Relaxed structures from a DFT study of N on O's site in MgAl2O4 (Fd-3m)

They can include metastable forms and reference structures, such as a clean host or a free molecule. Learned potentials proposed many of the starting structures, and made any amorphous part.

A periodic cell (Al52Mg26NO103, charge +5), relaxed in r2SCAN:
182
Lattice="12.1271 4.0424 0 4.0424 0 12.1271 0 -12.1271 4.0424" pbc="T T T"
Mg 9.091 1.013 1.011
O 10.023 -2.16 1.932
O 1.906 -2.098 1.882
O 4.174 0.144 1.921
O 12.225 0.153 1.875
Al 2.011 -3.972 1.973
Al 8.086 -2.029 2.032
Al 6.119 -0.038 2.011
Al 12.11 2.034 2.048
O 3.896 -4.157 2.139
O 6.18 -1.922 2.128
O 8.007 -0.13 2.131
O 10.205 2.15 2.132
Mg 7.018 -5.037 3.015
Mg 3.02 -0.974 3.012
Mg 11.076 -0.933 2.986
O 6.158 -8.216 3.929
O 2.098 -4.015 3.922
Al 11.952 -3.847 3.872
O 7.97 -1.909 3.932
O 6.182 -0.098 3.914
O 11.999 2.17 3.928
Al 8.046 -8.102 4.029
O 3.83 -5.965 3.971
Al 2.007 -5.78 4.015
O 10.202 -4.156 3.953
Al 4.052 -3.965 4.029
Al 6.062 -2.003 4.042
Al 8.085 0.006 4.041
O 10.138 -7.914 4.146
O 8.131 -6.189 4.127
Al 9.927 -6.04 4.065
O 12.226 -5.885 4.136
O 5.927 -3.925 4.147
O 4.147 -2.088 4.141
Al 10.092 2.047 4.053
O 4.183 -10.218 4.206
O 12.269 -2.125 4.18
O 1.919 0.146 4.168
O 10.004 0.128 4.165
O 8.203 1.915 4.158
O 1.801 -8.462 4.322
Mg 0.394 -11.906 4.408
Mg 5.058 -7.068 5.012
Mg 5.043 0.987 5.03
N 1.025 -9.47 5.064
Mg 9.034 -3.012 5.08
Mg 13.125 1.142 5.065
O 12.402 -4.417 5.836
O 8.21 -7.972 5.909
O 9.955 -6.151 5.921
O 1.859 -6.125 5.899
O 4.128 -3.907 5.929
O 6.068 -10.216 5.953
O 5.944 -2.124 5.951
O 8.189 0.109 5.955
O 9.976 1.939 5.961
Al 4.29 -10.14 6.056
O 3.877 -8.272 6.125
Al 10.088 -8.08 6.093
Al 8.031 -6.069 6.074
Al 6.043 -4.034 6.058
Al 4.047 -1.999 6.059
O 10.275 -1.936 6.116
Al 12.095 -1.76 6.056
Al 10.065 0.056 6.059
Al 14.138 4.029 6.125
O 12.004 -8.158 6.202
Al 2.157 -7.825 6.199
O 6.137 -5.969 6.164
O 7.947 -4.171 6.163
O 2.138 -1.884 6.198
O 3.92 -0.095 6.18
O 12.01 0.002 6.155
Mg 7.143 -9.074 7.086
Mg 3.062 -4.973 7.097
Mg 7.062 -1.01 7.074
Mg 11.026 -5.194 7.175
O 3.832 -10.032 7.875
O 2.08 -8.273 7.92
O 12.056 -1.953 7.88
O 10.227 -0.147 7.94
O 10.203 -8.149 7.981
O 7.953 -5.973 7.965
O 6.144 -4.171 7.961
O 3.924 -1.907 7.998
Al 4.076 -8.11 8.113
Al 12.125 -8.068 8.093
O 4.093 -6.228 8.145
Al 6.043 -6.069 8.069
Al 8.063 -4.049 8.076
Al 10.103 -2.047 8.065
Al 4.045 -0.027 8.065
Al 12.105 0.038 8.099
Al 14.127 2.01 8.077
O 5.927 -8.009 8.163
O 12.285 -6.164 8.226
O 10 -3.942 8.172
O 8.206 -2.139 8.164
O 5.926 0.098 8.211
O 13.998 0.098 8.17
O 12.203 1.922 8.183
Al 2.009 -10.136 8.324
Mg 9.061 -7.073 9.125
Mg 5.067 -3.03 9.094
Mg 13.097 -3.037 9.12
Mg 9.122 0.995 9.052
O 13.972 1.848 9.944
O 4.121 -8.006 9.964
O 12.242 -7.971 10.013
O 5.911 -6.188 9.966
O 8.191 -3.936 9.975
O 10.017 -2.146 9.966
O 12.199 0.08 9.976
Al 8.07 -10.097 10.097
Al 6.054 -8.095 10.099
O 14.036 -6.176 10.104
Al 4.018 -6.064 10.093
Al 10.092 -4.05 10.11
Al 8.11 -2.024 10.084
Al 6.12 -0.01 10.084
Al 14.111 -0.031 10.088
Al 12.094 2.014 10.078
O 6.15 -10.008 10.193
O 7.941 -8.194 10.216
Al 12.089 -6.079 10.175
O 10.203 -5.96 10.224
O 12.012 -4.173 10.228
O 3.908 -4.144 10.193
O 6.196 -1.904 10.201
O 14.243 -1.93 10.206
O 8.006 -0.093 10.205
O 4.164 0.162 10.163
O 10.197 2.134 10.207
Mg 15.019 2.943 10.982
Mg 3.044 -9.072 11.148
Mg 11.084 -9.065 11.128
Mg 7.051 -5.052 11.08
Mg 11.109 -1.039 11.126
O 7.959 -10.001 12.016
O 6.138 -8.211 12.002
O 3.918 -5.952 11.998
O 10.2 -4.156 12.022
O 8.002 -1.913 12.006
O 6.23 -0.095 11.998
O 14.256 -0.1 12.007
O 12.047 2.138 11.989
Al 6.076 -10.121 12.085
O 14.271 -8.196 12.076
Al 8.057 -8.081 12.122
Al 10.066 -6.056 12.145
O 11.993 -5.956 12.058
Al 4.022 -4.028 12.094
Al 12.1 -4.044 12.13
Al 6.117 -2.025 12.097
Al 14.142 -2.019 12.125
Al 8.11 -0.014 12.13
Al 10.155 1.999 12.098
O 4.142 -10.245 12.209
O 8.137 -6.167 12.248
O 5.924 -3.909 12.206
O 4.154 -1.968 12.224
O 10.016 0.11 12.243
O 9.958 -7.96 12.253
O 14.036 -3.951 12.252
O 12.249 -2.145 12.252
Mg 5.069 -7.041 13.087
Mg 9.09 -3.041 13.145
Mg 13.141 -7.054 13.165
O 5.936 -10.208 14.01
Al 4.078 -10.091 13.999
Al 10.088 -8.077 14.144
O 8.148 -7.962 14.055
O 9.941 -6.173 14.062
Al 8.05 -6.064 14.145
O 12.239 -3.955 14.053
Al 14.094 -4.043 14.102
O 3.957 -8.2 14.25
O 12.021 -8.186 14.267
O 6.102 -5.939 14.312
O 14.35 -5.953 14.35
Mg 7.183 -9.243 15.075

A periodic cell (Al52Mg26NO103, charge +4, atomic moments summing to 0.8 μB), relaxed in r2SCAN:
182
Lattice="12.1271 4.0424 0 4.0424 0 12.1271 0 -12.1271 4.0424" pbc="T T T"
Mg 9.118 1.006 0.991
O 1.91 -2.14 1.918
O 10.016 -2.136 1.935
O 12.238 0.08 1.909
O 4.147 0.172 1.922
Al 2.021 -4.045 2.014
Al 8.093 -1.999 2.011
Al 6.118 -0.025 1.999
Al 12.121 1.966 2.003
O 6.165 -1.903 2.111
O 8.002 -0.106 2.115
O 10.217 2.114 2.143
O 3.921 -4.169 2.154
Mg 7.072 -5.053 3.029
Mg 3.036 -0.999 3.012
Mg 11.14 -1.031 3.053
O 6.189 -8.217 3.931
O 12.037 -5.945 3.866
O 2.109 -4.17 3.946
Al 12.175 -4.087 3.926
O 7.938 -1.859 3.895
O 6.175 -0.087 3.902
O 12.029 2.108 3.938
Al 8.101 -8.099 4.025
Al 10.097 -6.093 4.017
Al 2.03 -6.037 4.021
O 3.908 -5.968 3.973
Al 4.046 -4.036 4.046
Al 6.046 -2.002 4.021
Al 8.086 0.02 4.029
Al 10.11 2.014 4.036
O 10.034 -7.985 4.133
O 8.203 -6.181 4.135
O 10.287 -4.163 4.081
O 4.143 -2.116 4.144
O 4.153 -10.194 4.201
O 1.925 -8.009 4.244
O 5.968 -3.919 4.155
O 10.015 0.083 4.184
O 8.223 1.907 4.158
O 12.24 -2.225 4.26
Mg 0.825 -11.284 4.887
Mg 9.017 -2.935 4.94
Mg 5.11 -7.062 5.019
Mg 13.161 1.027 5.048
Mg 5.096 0.999 5.052
O 6.087 -10.217 5.94
O 8.215 -7.98 5.933
O 10.01 -6.205 5.924
O 4.157 -3.908 5.944
O 5.969 -2.113 5.938
O 10.004 1.952 5.949
Al 4.325 -10.112 6.043
O 1.868 -6.118 6.003
Al 8.084 -6.094 6.048
Al 4.051 -2 6.049
O 8.21 0.105 5.953
O 3.934 -8.269 6.129
Al 10.108 -8.098 6.055
Al 2.176 -7.857 6.075
O 12.396 -4.404 6.112
Al 6.076 -4.019 6.051
O 2.113 -1.868 6.147
Al 12.128 -1.809 6.085
O 3.907 -0.066 6.145
Al 10.079 0.095 6.075
Al 14.148 4.041 6.081
O 12.025 -8.262 6.172
O 6.198 -5.929 6.152
O 8.116 -4.156 6.182
O 10.305 -2.153 6.199
O 11.975 -0.037 6.161
N 12.788 -5.712 6.468
Mg 10.419 -4.445 6.513
Mg 7.157 -9.083 7.087
Mg 3.068 -4.978 7.103
Mg 7.082 -1.004 7.086
O 12.361 -5.99 7.699
O 3.924 -10.026 7.883
O 2.181 -8.247 7.907
O 6.188 -4.136 7.946
O 3.925 -1.889 7.946
O 10.208 -0.138 7.938
O 10.254 -8.177 7.964
Al 12.131 -8.183 8.033
O 7.979 -5.951 7.967
O 12.048 -1.898 7.951
Al 4.11 -8.064 8.088
O 4.155 -6.194 8.139
Al 6.085 -6.052 8.067
Al 8.069 -4.032 8.137
Al 10.106 -2.022 8.135
Al 4.048 0.01 8.073
Al 12.119 0.042 8.109
Al 14.141 2.039 8.075
O 1.902 -11.911 8.151
O 5.963 -7.988 8.153
O 8.204 -2.125 8.207
O 5.95 0.122 8.181
O 14.018 0.135 8.165
O 12.223 1.941 8.17
Al 2.166 -10.082 8.297
O 9.994 -3.928 8.265
Mg 9.131 -7.044 9.086
Mg 5.06 -3.007 9.081
Mg 13.125 -3.049 9.087
Mg 9.096 1.011 9.078
O 12.221 -7.85 9.896
O 4.147 -8.001 9.951
O 5.941 -6.179 9.962
O 13.984 -6.113 10.037
O 8.191 -3.928 10.024
O 10.012 -2.123 10.019
O 4.148 0.112 9.99
O 12.23 0.118 9.98
O 14.036 1.911 9.963
Al 8.088 -10.077 10.102
Al 6.087 -8.077 10.095
Al 4.039 -6.057 10.082
Al 10.106 -4.04 10.132
Al 8.09 -2.011 10.124
Al 6.076 0.004 10.087
Al 14.149 0.001 10.086
Al 12.135 2.034 10.087
O 6.183 -9.983 10.193
O 7.987 -8.172 10.198
O 10.25 -5.954 10.248
O 3.935 -4.155 10.178
O 12.04 -4.182 10.236
O 6.178 -1.9 10.217
O 14.259 -1.923 10.181
O 7.982 -0.093 10.221
O 10.218 2.126 10.202
Al 12.102 -6.036 10.345
Mg 11.118 -9.038 11.097
Mg 7.06 -5.066 11.11
Mg 11.127 -0.996 11.128
Mg 15.16 2.99 11.083
Mg 3.056 -9.045 11.164
O 7.983 -9.987 12.001
O 6.175 -8.192 11.994
O 14.237 -8.166 11.998
O 3.933 -5.965 11.983
O 10.226 -4.147 12.039
O 7.976 -1.897 12.033
O 6.191 -0.099 12.02
O 14.269 -0.117 11.992
O 12.05 2.123 11.989
Al 6.078 -10.099 12.114
Al 8.089 -8.077 12.121
O 12.013 -5.94 12.133
Al 4.05 -4.055 12.103
Al 6.074 -2.037 12.123
Al 14.156 -2.011 12.114
Al 8.09 0.004 12.122
Al 10.167 2.01 12.082
O 4.152 -10.211 12.225
O 10 -7.952 12.242
Al 10.07 -6.047 12.183
Al 12.12 -4.006 12.177
O 5.954 -3.945 12.239
O 14.03 -3.918 12.247
O 4.159 -2.139 12.231
O 12.249 -2.12 12.244
O 9.995 0.124 12.238
O 8.179 -6.166 12.252
Mg 5.07 -7.058 13.095
Mg 9.076 -3.041 13.145
Mg 13.161 -7.079 13.196
O 5.955 -10.205 14.03
O 8.19 -7.977 14.042
Al 4.049 -10.116 14.104
Al 10.106 -8.087 14.146
O 9.973 -6.173 14.072
Al 14.151 -4.023 14.131
O 12.256 -3.907 14.084
O 3.939 -8.168 14.234
Al 8.076 -6.076 14.161
O 12.018 -8.196 14.259
O 6.152 -5.978 14.286
O 14.264 -5.907 14.268
Mg 7.094 -9.108 15.15

A periodic cell (Al24Mg12NO47, charge +3), relaxed in r2SCAN:
84
Lattice="-8.0847 -4.0424 4.0424 -4.0424 4.0424 8.0847 -4.0424 8.0847 -4.0424" pbc="T T T"
Al -4.025 6.078 -1.997
Al -6.063 8.077 -2.001
O -5.936 6.178 -1.876
O -10.002 3.957 -0.071
O -4.112 6.185 -0.101
O -5.913 7.985 -0.087
Al -2.087 1.987 -0.019
Al -5.999 6.071 0.013
O -3.966 1.874 0.148
Al -8.088 4.047 0.051
O -6.176 4.168 0.157
O -7.966 5.985 0.216
Mg -11.231 5.07 0.912
Mg -7.061 0.981 0.995
Mg -7.013 9.111 1.015
O -3.945 0.064 1.941
O -10.219 1.904 1.923
O -2.153 1.878 1.925
O -6.044 5.949 1.944
Al -4.05 1.966 2.049
Al -6.023 4.016 2.031
O -7.973 4.2 1.97
O -8.215 -0.125 2.096
O -12.213 3.958 2.14
Al -7.817 6.068 2.059
O -5.986 2.077 2.185
O -4.149 3.864 2.155
O -8.104 7.951 2.185
Al -9.787 8.417 2.355
Mg -5.008 -1.12 3.002
Mg -9.091 3.012 3.051
Mg -4.977 7.101 3.072
O -8.313 -1.966 3.828
O -10.046 -0.125 3.927
Al -8.217 -0.056 3.924
O -5.968 3.947 3.941
O -8.279 6.156 3.863
Al -6.084 2.125 4.041
O -4.213 2.064 3.982
Al -4.025 4.021 4.046
O -9.958 7.951 4.038
Al -12.091 4.048 4.055
O -7.994 9.972 4.148
O -6.302 -0.226 4.229
O -7.947 1.818 4.196
O -10.172 4.2 4.169
O -11.926 5.986 4.176
Al -7.992 8.072 4.151
O -6.16 8.18 4.168
Al -10.082 6.068 4.326
Mg -7.103 5.059 5.04
Mg -11.147 0.982 5.081
Mg -11.128 9.112 5.13
N -6.648 -0.952 5.493
O -7.912 -0.228 5.838
O -3.927 4.126 5.933
O -6.181 1.953 5.961
O -11.985 4.168 5.967
O -7.973 8.18 5.982
Al -8.101 2.126 6.058
Al -10.113 4.017 6.118
O -10.198 5.95 6.098
Al -12.128 6.071 6.143
O -6.009 6.176 6.133
Al -14.142 8.076 6.08
Al -6.078 8.073 6.064
O -9.957 2.079 6.156
O -8.202 3.947 6.175
O -14.018 6.177 6.206
O -12.229 7.986 6.229
Mg -9.14 -1.119 7.134
Mg -5.018 3.122 7.123
Mg -9.07 7.102 7.165
O -8.161 2.065 7.928
O -9.986 3.864 7.992
O -12.242 6.184 8.03
Al -10.093 1.966 8.092
Al -8.095 4.022 8.117
Al -14.138 6.077 8.117
O -10.201 0.064 8.198
O -11.994 1.872 8.175
O -6.208 4.126 8.214
O -10.217 1.876 9.988
Al -12.161 1.987 10.055

A periodic cell (Al24Mg12NO47, charge +5), relaxed in r2SCAN:
84
Lattice="-8.0847 -4.0424 4.0424 -4.0424 4.0424 8.0847 -4.0424 8.0847 -4.0424" pbc="T T T"
Al -2.05 4.028 -1.995
Al -4.014 6.059 -1.996
Al -6.065 8.081 -1.988
O -5.933 6.162 -1.853
O -8.552 6.087 -0.186
O -10.077 3.861 -0.139
O -4.051 6.167 -0.084
O -5.948 7.938 -0.069
Al -2.02 2 0.016
Al -8.204 3.938 -0.028
Al -5.844 6.085 -0.008
O -3.911 1.904 0.11
O -6.326 4.254 0.101
N -9.522 6.474 0.493
Mg -7.179 1.069 0.898
Mg -11.262 4.895 0.897
Mg -7.151 9.051 0.972
O -3.889 0.128 1.902
O -10.197 1.872 1.901
O -2.104 1.915 1.927
O -8.117 4.322 1.864
O -6.164 5.996 1.851
Al -3.991 2.022 2.008
Al -6.055 4.038 1.961
O -6.013 2.081 2.123
O -4.203 3.913 2.084
Mg -5.642 -0.465 2.178
O -7.963 -0.152 2.201
O -12.218 3.918 2.186
O -8.337 7.802 2.163
Al -10.115 8.327 2.282
Al -7.837 6.039 2.362
Mg -9.105 3.009 3.054
Mg -5.015 7.079 3.052
O -8.203 -1.925 3.947
O -9.989 -0.107 3.934
O -4.247 2.129 3.915
O -6.035 4.049 3.852
Al -6.088 2.263 4.02
Al -4.033 4.059 4.005
O -10.035 7.892 4.014
Al -8.192 -0.06 4.07
O -7.884 1.813 4.145
Al -12.077 4.045 4.072
O -8.274 6.149 4.062
O -5.915 -0.424 4.188
O -10.159 4.2 4.195
O -11.948 5.945 4.182
Al -8.103 8.076 4.19
O -6.22 8.128 4.166
O -8.028 9.936 4.162
Al -10.113 6.047 4.412
Mg -11.083 0.98 5.094
Mg -7.053 5.062 5.175
Mg -11.171 9.116 5.169
O -7.829 0.024 5.934
O -6.128 1.947 5.889
O -3.976 4.123 5.904
O -11.988 4.133 5.982
O -7.997 8.184 6.024
Al -8.094 2.037 6.069
Al -12.207 6.019 6.095
O -9.959 2.108 6.179
O -8.197 3.912 6.2
Al -10.106 3.999 6.159
O -10.249 5.92 6.174
O -14.103 6.1 6.151
O -5.911 6.212 6.183
O -12.292 7.93 6.191
Mg -9.05 -1.052 7.091
Mg -5.024 3.054 7.092
Mg -9.109 7.112 7.191
O -8.143 2.078 7.946
O -12.345 6.155 7.972
O -10.23 0.041 8.142
Al -10.085 1.913 8.06
O -9.955 3.863 8.133
Al -8.005 4.027 8.077
Al -14.219 6.007 8.061
O -12.001 1.89 8.161
O -6.132 4.145 8.206
O -10.228 1.802 9.953
Al -10.154 -0.07 10.059
Al -12.128 1.966 10.08

A periodic cell (Al52Mg26NO103, charge +4, atomic moments summing to 0.8 μB), relaxed in r2SCAN:
182
Lattice="12.1271 4.0424 0 4.0424 0 12.1271 0 -12.1271 4.0424" pbc="T T T"
Mg 9.151 1.023 0.989
O 1.861 -2.137 1.84
O 10.013 -2.149 1.916
O 12.224 0.11 1.892
Al 2.007 -4.049 1.977
Al 8.133 -2.06 2.03
Al 6.311 -0.02 2.036
Al 12.092 2.001 1.998
O 3.935 -4.103 2.129
O 6.157 -1.875 2.132
O 8.085 -0.125 2.135
O 3.615 0.28 2.071
O 10.209 2.137 2.151
Mg 7.073 -5.054 3.04
Mg 3.062 -1.407 3.03
Mg 11.113 -1.008 3.025
O 2.047 0.245 3.631
O 3.914 -5.924 3.928
O 2.138 -4.073 3.904
O 7.983 -1.9 3.932
O 6.169 -0.087 3.892
O 12.059 2.185 3.919
O 6.135 -8.223 3.969
Al 2.01 -5.982 4.005
O 12.03 -5.915 3.95
O 10.229 -4.136 3.951
Al 12.129 -4.019 4.044
Al 8.068 -8.081 4.052
O 9.997 -7.971 4.148
Al 10.092 -6.041 4.054
Al 4.072 -4.051 4.059
Al 6.101 -2.025 4.071
Al 8.135 -0.002 4.077
Al 10.102 2.018 4.053
O 1.936 -7.952 4.203
O 8.189 -6.177 4.155
O 5.971 -3.927 4.163
O 4.22 -2.138 4.22
O 12.251 -2.109 4.158
O 10.025 0.121 4.167
O 8.204 1.899 4.152
O 4.112 -10.22 4.251
Mg 0.808 -11.333 4.836
Mg 5.056 -7.016 5.024
Mg 9.092 -3.029 5.064
Mg 5.049 1.008 5.053
Mg 13.118 1.024 5.075
O 8.183 -7.974 5.947
O 1.909 -6.018 5.942
O 9.998 1.938 5.95
O 5.998 -10.273 6.007
Al 10.06 -8.082 6.05
Al 2.007 -7.784 6.046
O 9.995 -6.171 5.96
O 4.165 -3.91 5.966
O 12.293 -3.914 5.971
O 5.975 -2.109 5.975
O 8.199 0.121 5.957
Al 4.267 -9.937 6.074
O 3.847 -8.188 6.137
Al 8.077 -6.052 6.064
Al 6.078 -4.031 6.079
Al 4.071 -2.015 6.104
Al 12.087 -1.949 6.057
Al 10.105 0.023 6.079
O 11.955 -8.188 6.17
O 6.162 -5.949 6.176
O 7.978 -4.153 6.18
O 2.13 -1.866 6.173
O 10.214 -1.9 6.166
O 3.887 -0.081 6.18
O 12.002 -0.073 6.182
N 2.36 -11.371 6.43
Mg 7.134 -9.072 7.114
Mg 3.048 -4.966 7.109
Mg 11.119 -5.034 7.059
Mg 7.105 -1.006 7.092
O 3.858 -9.951 7.91
O 2.091 -8.182 7.891
O 10.181 -8.175 7.984
Al 12.005 -8.064 8.036
O 7.961 -5.957 7.97
O 6.175 -4.15 7.982
O 3.921 -1.898 7.995
O 12.016 -1.894 7.958
O 10.209 -0.108 7.974
Al 4.054 -8.015 8.102
Al 6.063 -6.046 8.076
Al 8.094 -4.047 8.085
Al 10.108 -2.018 8.083
Al 4.066 0.003 8.137
Al 12.104 0.016 8.095
Al 14.138 1.999 8.144
O 5.915 -7.988 8.155
O 4.124 -6.171 8.174
O 12.337 -6.173 8.155
O 10.016 -3.939 8.201
O 8.211 -2.142 8.199
O 5.951 0.109 8.187
O 14.015 0.126 8.213
O 12.227 1.933 8.204
Al 2.027 -9.928 8.317
Mg 9.097 1.035 9.045
Mg 9.057 -7.058 9.107
Mg 5.059 -3.035 9.1
Mg 13.094 -2.98 9.107
O 12.348 -7.988 9.899
O 4.108 -7.99 9.962
O 5.927 -6.193 9.972
O 14.088 -6.227 10.049
O 8.209 -3.945 10.004
O 10.007 -2.14 10.008
O 4.169 0.114 10.034
O 12.202 0.108 10.01
O 14.006 1.892 10.022
Al 8.076 -10.093 10.103
Al 6.051 -8.089 10.103
Al 4.027 -6.051 10.109
Al 12.105 -6.068 10.138
Al 10.116 -4.053 10.099
Al 8.101 -2.043 10.087
Al 6.071 -0.001 10.062
Al 14.124 -0.012 10.12
Al 12.107 2.013 10.114
O 6.149 -9.99 10.198
O 7.95 -8.189 10.203
O 10.246 -5.988 10.198
O 3.918 -4.153 10.2
O 12.057 -4.191 10.203
O 6.201 -1.914 10.196
O 14.249 -1.918 10.211
O 7.998 -0.1 10.174
O 10.179 2.108 10.246
Al 14.156 -8.097 10.361
Mg 11.128 -9.079 11.099
Mg 7.063 -5.074 11.094
Mg 11.092 -1.01 11.143
Mg 15.122 3.019 11.086
Mg 3.069 -9.07 11.191
O 7.958 -9.984 11.999
O 6.152 -8.191 12.005
O 3.929 -5.963 12.003
O 12.035 -5.994 12.011
O 10.245 -4.18 11.999
O 7.977 -1.872 12.05
O 6.191 -0.113 11.957
O 14.26 -0.126 12.011
Al 8.049 0.01 11.991
O 11.991 2.106 12.043
Al 6.063 -10.095 12.122
O 14.252 -8.199 12.141
Al 8.072 -8.08 12.119
Al 10.105 -6.079 12.133
Al 4.032 -4.051 12.105
Al 12.14 -4.053 12.135
Al 6.051 -2.048 12.074
Al 14.15 -2.029 12.13
Al 10.123 2.024 12.107
O 9.996 -7.982 12.234
O 8.196 -6.169 12.232
O 5.944 -3.938 12.204
O 14.033 -3.938 12.247
O 4.136 -2.114 12.214
O 12.229 -2.134 12.249
O 4.154 -10.228 12.262
O 9.899 0.096 12.354
Mg 5.054 -7.061 13.133
Mg 9.136 -3.05 13.099
Mg 13.108 -7.056 13.23
O 5.971 -10.214 14.042
O 8.185 -7.966 14.039
O 9.991 -6.175 14.046
O 12.239 -3.944 14.047
Al 8.086 -6.048 14.135
Al 4.058 -10.086 14.157
Al 10.082 -8.087 14.151
Al 14.163 -4.043 14.161
O 3.954 -8.184 14.271
O 11.981 -8.212 14.292
O 6.171 -5.93 14.251
O 14.276 -5.943 14.283
Mg 7.067 -9.073 15.159

A periodic cell (Al24Mg12NO47, charge +4, net moment 1 μB), relaxed in HSE06:
84
Lattice="-8.0847 -4.0424 4.0424 -4.0424 4.0424 8.0847 -4.0424 8.0847 -4.0424" pbc="T T T"
Al -4.062 6.014 -2.056
O -5.978 6.114 -1.933
O -4.147 6.163 -0.164
O -9.964 3.933 -0.076
O -5.931 7.948 -0.137
Al -2.044 1.983 -0.005
Al -6.034 6.038 -0.048
O -3.958 1.903 0.128
Al -8.072 4.061 0.06
O -6.158 4.149 0.155
O -7.958 5.958 0.187
Mg -11.266 4.91 0.888
Mg -7.038 0.999 1.041
Mg -6.994 9.109 0.984
O -3.971 0.066 1.904
O -2.161 1.812 1.897
O -10.222 1.88 1.939
O -6.002 5.939 1.909
Al -2.057 -0.058 1.997
Al -4.053 1.953 2.041
Al -5.988 4.012 2.034
O -7.95 4.204 1.967
Al -7.77 6.059 2.027
O -8.197 -0.097 2.131
O -12.265 3.845 2.082
O -8.184 7.897 2.094
O -5.948 2.123 2.168
O -4.029 3.88 2.173
N -11.436 6.378 2.535
Mg -9.076 3.013 3.043
Mg -4.956 7.129 3.027
Mg -5.039 -1.032 3.075
O -12.037 6.075 3.66
O -8.173 6.152 3.849
O -8.181 -1.925 3.891
Al -8.045 -0.059 3.943
O -5.939 3.923 3.938
Al -12.14 3.972 3.949
O -9.929 7.911 3.882
Al -6.048 2.035 4.037
O -4.167 2.102 3.978
Al -8.009 8.096 4.047
O -9.913 -0.152 4.132
Al -4.045 4.038 4.097
O -10.232 4.264 4.086
O -6.149 8.186 4.133
O -7.966 9.967 4.122
Al -9.923 6.08 4.241
O -6.176 0.078 4.256
O -7.986 1.824 4.255
Mg -11.181 1.05 4.991
Mg -7.001 5.093 5.046
Mg -11.155 9.071 5.007
O -12.032 4.269 5.835
O -7.956 8.15 5.939
O -6.238 1.962 5.997
O -3.919 4.157 5.98
O -10.282 6.015 5.972
Al -5.901 0.226 6.085
O -9.985 2.105 6.139
Al -8.102 2.28 6.05
Al -10.155 4.065 6.063
O -8.257 4.06 6.122
Al -14.125 8.098 6.078
O -7.749 -0.442 6.184
O -13.993 6.178 6.197
O -5.955 6.214 6.199
O -12.216 7.962 6.205
Al -12.144 6.105 6.273
Mg -9.698 -0.586 6.617
Mg -5.038 3.062 7.096
Mg -9.083 7.093 7.119
O -8.204 2.146 7.9
O -10.035 3.935 7.927
Al -10.117 2.041 8.121
Al -8.113 4.073 8.103
Al -14.145 6.068 8.122
O -12.231 6.18 8.072
O -10.22 0.144 8.244
O -12.014 1.917 8.207
O -6.21 4.135 8.168
O -10.201 1.927 10.011
Al -12.118 2.011 10.095
Al -14.131 4.037 10.086

A periodic cell (Al24Mg12NO47, charge +3), relaxed in HSE06:
84
Lattice="-8.0847 -4.0424 4.0424 -4.0424 4.0424 8.0847 -4.0424 8.0847 -4.0424" pbc="T T T"
Al -4.086 6.031 -2.025
O -6.002 6.126 -1.884
O -10.01 3.894 -0.194
Al -8.152 4.066 -0.086
O -4.156 6.175 -0.11
O -5.985 7.958 -0.082
Al -2.016 2.044 0.02
Al -6.08 6.065 -0.011
O -3.932 1.934 0.145
O -6.278 4.136 0.229
O -8.007 5.956 0.19
Mg -11.246 4.854 0.895
Mg -7.072 1.041 1.05
Mg -7.106 9.115 0.989
O -3.939 0.123 1.937
O -10.266 1.871 1.863
O -2.116 1.903 1.932
O -6.138 5.927 1.941
Al -2.063 -0.012 2.023
Al -3.997 2.019 2.044
Al -5.833 4.068 2.036
O -5.971 2.207 2.139
O -12.333 3.882 2.117
O -4.055 3.944 2.139
O -8.519 4.391 2.05
Al -7.914 6.172 2.078
O -8.282 7.951 2.099
O -8.185 -0.085 2.152
N -9.823 4.975 2.396
Mg -9.107 2.778 3.016
Mg -4.978 7.105 3.026
Mg -5.06 -0.998 3.056
O -10.149 4.309 3.682
O -10.028 7.952 3.842
O -9.972 -0.086 3.94
O -4.167 2.168 3.937
O -5.95 3.995 3.888
O -8.184 6.24 3.943
O -8.171 -1.901 3.955
Al -6.058 2.091 4.022
Al -12.207 4.059 3.979
Al -8.062 -0.013 4.063
Al -4.002 4.07 4.065
O -11.947 5.957 4.117
Al -8.071 8.113 4.064
O -6.182 8.18 4.114
O -8.007 9.985 4.124
O -6.15 0.135 4.205
O -7.943 1.916 4.18
Al -10.056 6.159 4.181
Mg -11.142 9.11 5.015
Mg -11.074 1.041 5.052
Mg -7.056 5.084 5.069
O -6.181 2.044 5.945
O -11.908 4.142 5.859
O -3.918 4.171 5.947
O -8.014 8.18 5.949
O -7.924 0.137 5.975
O -10.189 5.933 5.974
Al -12.137 6.066 6.043
Al -6.07 0.266 6.059
Al -8.105 2.092 6.066
O -14.011 6.136 6.134
O -12.213 7.962 6.145
Al -6.066 8.061 6.061
O -9.989 2.208 6.153
O -8.237 3.996 6.171
O -5.932 6.186 6.193
Al -10.092 4.073 6.276
Mg -9.074 -0.998 7.063
Mg -5.048 3.103 7.082
Mg -9.108 7.101 7.144
O -8.192 2.169 7.957
Al -14.156 6.034 8.046
O -12.241 6.188 7.981
Al -10.083 2.022 8.127
O -9.99 3.948 8.061
Al -8.066 4.071 8.118
O -10.187 0.123 8.189
O -11.982 1.933 8.196
O -6.184 4.171 8.209
O -10.192 1.908 10.012
Al -10.107 -0.006 10.066
Al -12.105 2.044 10.111
